Relaxed structures: MgHf2C

In MgHf2C, one C atom in 13 was replaced by B, N or Si. All runs used one cell of 52 atoms, in which the atoms and the lattice relaxed.

B substituting for C in MgHf2C (R-3m), 1 in 13, relaxed in r2SCAN:
{"group": "R-3", "cell": {"a": 11.831, "c": 23.322}, "sites": [["B", "3b", 0, 0, 0.5], ["C", "18f", 0.0243, 0.5893, 0.1667], ["C", "18f", 0.0512, 0.1793, 0.8334], ["Hf", "6c", 0, 0, 0.2196], ["Hf", "18f", 0.0258, 0.5893, 0.4471], ["Hf", "18f", 0.0258, 0.5899, 0.8861], ["Hf", "18f", 0.0512, 0.1792, 0.1137], ["Hf", "18f", 0.0522, 0.1831, 0.5537], ["Mg", "3a", 0, 0, 0], ["Mg", "18f", 0.027, 0.5913, 0.6664], ["Mg", "18f", 0.0513, 0.1802, 0.3328]]}

B substituting for C in MgHf2C (R-3m), 1 in 13, relaxed in PBEsol:
{"group": "R-3", "cell": {"a": 11.75, "c": 23.147}, "sites": [["B", "3a", 0, 0, 0], ["C", "18f", 0.0244, 0.435, 0.6667], ["C", "18f", 0.0512, 0.8719, 0.3334], ["Hf", "6c", 0, 0, 0.2803], ["Hf", "18f", 0.0257, 0.4359, 0.3862], ["Hf", "18f", 0.0258, 0.4364, 0.947], ["Hf", "18f", 0.0512, 0.872, 0.6136], ["Hf", "18f", 0.0522, 0.8689, 0.0538], ["Mg", "3b", 0, 0, 0.5], ["Mg", "18f", 0.027, 0.4356, 0.1664], ["Mg", "18f", 0.0513, 0.8713, 0.8329]]}

B substituting for C in MgHf2C (R-3m), 1 in 13, relaxed in HSE06:
{"group": "R-3", "cell": {"a": 11.846, "c": 23.365}, "sites": [["B", "3b", 0, 0, 0.5], ["C", "18f", 0.0243, 0.5893, 0.1667], ["C", "18f", 0.0512, 0.1793, 0.8334], ["Hf", "6c", 0, 0, 0.2194], ["Hf", "18f", 0.0258, 0.5893, 0.4473], ["Hf", "18f", 0.0259, 0.59, 0.8859], ["Hf", "18f", 0.0512, 0.1792, 0.1139], ["Hf", "18f", 0.0522, 0.1833, 0.5535], ["Mg", "3a", 0, 0, 0], ["Mg", "18f", 0.0272, 0.5915, 0.6664], ["Mg", "18f", 0.0514, 0.1802, 0.3328]]}

N substituting for C in MgHf2C (R-3m), 1 in 13, relaxed in r2SCAN:
{"group": "R-3", "cell": {"a": 11.796, "c": 23.259}, "sites": [["C", "18f", 0.0264, 0.4363, 0.6666], ["C", "18f", 0.0513, 0.8718, 0.3333], ["Hf", "6c", 0, 0, 0.2802], ["Hf", "18f", 0.0254, 0.4359, 0.3867], ["Hf", "18f", 0.0254, 0.4355, 0.9469], ["Hf", "18f", 0.0513, 0.8724, 0.0528], ["Hf", "18f", 0.0514, 0.8716, 0.6136], ["Mg", "3b", 0, 0, 0.5], ["Mg", "18f", 0.0245, 0.4358, 0.1669], ["Mg", "18f", 0.0513, 0.8724, 0.8338], ["N", "3a", 0, 0, 0]]}

N substituting for C in MgHf2C (R-3m), 1 in 13, relaxed in PBEsol:
{"group": "R-3", "cell": {"a": 11.716, "c": 23.09}, "sites": [["C", "18f", 0.0263, 0.59, 0.1666], ["C", "18f", 0.0513, 0.1795, 0.8333], ["Hf", "6c", 0, 0, 0.2199], ["Hf", "18f", 0.0254, 0.5899, 0.4468], ["Hf", "18f", 0.0255, 0.5896, 0.8867], ["Hf", "18f", 0.0512, 0.1788, 0.5528], ["Hf", "18f", 0.0514, 0.1798, 0.1135], ["Mg", "3a", 0, 0, 0], ["Mg", "18f", 0.0246, 0.5887, 0.667], ["Mg", "18f", 0.0513, 0.179, 0.3338], ["N", "3b", 0, 0, 0.5]]}

N substituting for C in MgHf2C (R-3m), 1 in 13, relaxed in HSE06:
{"group": "R-3", "cell": {"a": 11.81, "c": 23.301}, "sites": [["C", "18f", 0.0263, 0.5901, 0.1666], ["C", "18f", 0.0513, 0.1795, 0.8333], ["Hf", "6c", 0, 0, 0.2196], ["Hf", "18f", 0.0254, 0.5895, 0.8864], ["Hf", "18f", 0.0254, 0.5899, 0.4471], ["Hf", "18f", 0.0513, 0.1789, 0.5525], ["Hf", "18f", 0.0514, 0.1798, 0.1138], ["Mg", "3a", 0, 0, 0], ["Mg", "18f", 0.0244, 0.5887, 0.667], ["Mg", "18f", 0.0513, 0.1789, 0.3338], ["N", "3b", 0, 0, 0.5]]}

Si substituting for C in MgHf2C (R-3m), 1 in 13, relaxed in r2SCAN:
{"group": "R-3", "cell": {"a": 11.913, "c": 23.313}, "sites": [["C", "18f", 0.0223, 0.4336, 0.6667], ["C", "18f", 0.0512, 0.8723, 0.3329], ["Hf", "6c", 0, 0, 0.2803], ["Hf", "18f", 0.0254, 0.4376, 0.9472], ["Hf", "18f", 0.0264, 0.436, 0.3861], ["Hf", "18f", 0.0511, 0.8732, 0.614], ["Hf", "18f", 0.0563, 0.8584, 0.0564], ["Mg", "3b", 0, 0, 0.5], ["Mg", "18f", 0.032, 0.4354, 0.1655], ["Mg", "18f", 0.0516, 0.8704, 0.8324], ["Si", "3a", 0, 0, 0]]}

Si substituting for C in MgHf2C (R-3m), 1 in 13, relaxed in PBEsol:
{"group": "R-3", "cell": {"a": 11.832, "c": 23.137}, "sites": [["C", "18f", 0.0223, 0.4334, 0.6666], ["C", "18f", 0.0511, 0.8722, 0.3329], ["Hf", "6c", 0, 0, 0.2802], ["Hf", "18f", 0.0255, 0.4377, 0.9471], ["Hf", "18f", 0.0262, 0.4361, 0.3862], ["Hf", "18f", 0.051, 0.8732, 0.614], ["Hf", "18f", 0.0566, 0.8582, 0.0566], ["Mg", "3b", 0, 0, 0.5], ["Mg", "18f", 0.0319, 0.4349, 0.1655], ["Mg", "18f", 0.0515, 0.8709, 0.8327], ["Si", "3a", 0, 0, 0]]}

Si substituting for C in MgHf2C (R-3m), 1 in 13, relaxed in HSE06:
{"group": "R-3", "cell": {"a": 11.929, "c": 23.354}, "sites": [["C", "18f", 0.0223, 0.4336, 0.6667], ["C", "18f", 0.0512, 0.8723, 0.333], ["Hf", "6c", 0, 0, 0.2805], ["Hf", "18f", 0.0254, 0.4376, 0.9475], ["Hf", "18f", 0.0264, 0.436, 0.3859], ["Hf", "18f", 0.0511, 0.8732, 0.6142], ["Hf", "18f", 0.0563, 0.8583, 0.0562], ["Mg", "3b", 0, 0, 0.5], ["Mg", "18f", 0.0321, 0.4355, 0.1656], ["Mg", "18f", 0.0517, 0.8703, 0.8323], ["Si", "3a", 0, 0, 0]]}
